Relaxed structures: LiInPBr

In LiInPBr, every Br atom was replaced by Cl or I. Each began in the structure of LiInPBr, and the atoms and the lattice relaxed within its symmetry.

LiInPBr (R3m), unstable to distortion according to a learned potential, relaxed in PBE+D3(BJ) (GPAW):
{"group": "R3m", "cell": {"a": 4.024, "c": 19.431}, "sites": [["Br", "3a", 0, 0, 0.2674], ["In", "3a", 0, 0, 0.475], ["Li", "3a", 0, 0, 0.9969], ["P", "3a", 0, 0, 0.7607]]}

LiInPI (R3m), held on the lattice of LiInPBr, relaxed in PBE+D3(BJ) (GPAW):
{"group": "R3m", "cell": {"a": 4.024, "c": 19.433}, "sites": [["I", "3a", 0, 0, 0.7388], ["In", "3a", 0, 0, 0.5268], ["Li", "3a", 0, 0, 0.9888], ["P", "3a", 0, 0, 0.2456]]}
